Cr3MoO12 (Cmmm)

Cr3MoO12 was derived from W3MoO12 (Cmmm; itself made from WO3 by substitution) by replacing W by Cr.

Method
LDA: plane-wave DFT (VASP), gave the structure
PET-OMat-S: machine-learned potential, relaxed for itself

Computing times, on virtual CPUs of a shared server
Method | k-points | One run
LDA (VASP) | 5×5×9 | 2.4 min on 8 CPUs
PET-OMat-S | n/a | under 1 s on 1 CPU
One run is the wall time to compute the 16-atom cell from scratch, at fixed geometry with those k-points, plus any analysis of its bands, orbitals and charges, which differs between methods.

A machine-learned potential finds that this structure, once disturbed, distorts and gains at least 221 meV per atom. The density of states is a broadened average over interpolated bands, and can be 20% or more from the value at the Fermi level itself. The orbitals' densities at the program's own Fermi level add up to more than the LDA density of states. Two such values in three are over 10% too low, and some by half. The properties listed below are for a state with no moment on Cr.

Structure
The crystal is orthorhombic (Cmmm). Its primitive cell in extended XYZ format, in Å:
16
Lattice="0 3.6034 -7.2246 0 3.6034 7.2246 3.625 0 0" pbc="T T T"
O 0 1.802 -3.612
O 0 3.603 -1.818
O 1.813 3.603 -3.586
O 0 1.885 0
O 0 3.603 1.818
O 1.813 3.603 0
O 0 1.802 3.612
O 0 3.603 5.373
O 1.813 3.603 3.586
O 0 5.322 0
O 0 3.603 -5.373
O 1.813 0 0
Mo 0 0 0
Cr 0 3.603 -3.512
Cr 0 3.603 0
Cr 0 3.603 3.512

Properties
Method | Formation energy (eV/atom) | Volume per atom (Å³) | Density of states within 0.4 eV of E_F (states/eV per atom)
LDA | −1.753 | 11.80 | 0.46
PET-OMat-S | n/a | 13.11 | n/a

It has no band gap in LDA, and the states at the Fermi level are mainly O p and Cr d.

Stability
At 0 K, PET-OMat-S finds it unstable, with imaginary vibration at the zone centre (down to 247i cm⁻¹).